Crystal record: SrCa3Pt (Pm-3m)

The starting structure is a calculated one from the Alexandria database (agm002438909).

How was it computed?
The geometry is from r2SCAN (our DFT code, 500 eV cutoff) under symmetry constraints. Values from PBEsol (our DFT code) follow a separate relaxation.

Computing times, on virtual CPUs of a shared AMD EPYC server
Method | k-points | One run
r2SCAN (our DFT code) | 6×6×6 | 22 s on 1 CPU
PBEsol (our DFT code) | 6×6×6 | 20 s on 1 CPU
r2SCAN+rVV10 (VASP) | 6×6×6 | not given
HSE06 (our DFT code) | 5×5×5 | 39 s on 2 CPUs
One run is the wall time to compute the 5-atom cell from scratch, at fixed geometry with those k-points, plus any analysis of its bands, orbitals and charges, which differs between methods.

The plasma energy is the unscreened one, from the bands' slopes on the Fermi surface, which was sampled on a fine grid of its own, and not on the k-mesh. It is not the plasmon's energy, which is shifted by transitions between bands. Among metals that have been measured, Drude fits to optical data mostly come within 10% of such values for simple and noble metals. They are up to about 40% lower for transition metals and their compounds, and lower still for strongly correlated ones. Spin-orbit coupling can matter with Pt: in tests on metals with 5d elements, it lowered the plasma energy by 5% typically and 17% at most. The resistivity is only the part that phonons cause in a perfect, ordered crystal, by the Boltzmann equation with harmonic phonons and no thermal expansion. In tests, half of 74 compounds measured 1.1 to 2 times r2SCAN's value, or 1.2 to 2.1 times PBEsol's, in part from their defects. A quarter measured more, carbides often several times as much, and a few about a third less than was computed. Spin-orbit coupling is left out, and can matter with Pt: in tests with Ta, W, Re, Ir and Pt, leaving it out put the resistivity 4 to 36% low.

Where are the atoms?
data_SrCa3Pt
_symmetry_space_group_name_H-M 'Pm-3m'
_symmetry_Int_Tables_number 221
_cell_length_a 5.717
_cell_length_b 5.717
_cell_length_c 5.717
_cell_angle_alpha 90
_cell_angle_beta 90
_cell_angle_gamma 90
loop_
_atom_site_label
_atom_site_fract_x
_atom_site_fract_y
_atom_site_fract_z
Ca1 0 0.5 0.5
Sr1 0 0 0
Pt1 0.5 0.5 0.5

What is known of its stability?
At 0 K, r2SCAN finds no imaginary vibration in a supercell of 40 atoms.

What does the calculation predict?
Method | Formation energy (eV/atom) | Volume per atom (Å³) | Resistivity from phonons at 300 K (mean over directions), in μΩ cm | Drude plasma energy (mean over directions), in eV
r2SCAN | −0.482 | 37.36 | 16.4 | 3.22
PBEsol | −0.422 | 35.94 | 15.2 | 3.36

It has no band gap in r2SCAN. It has none in HSE06 either.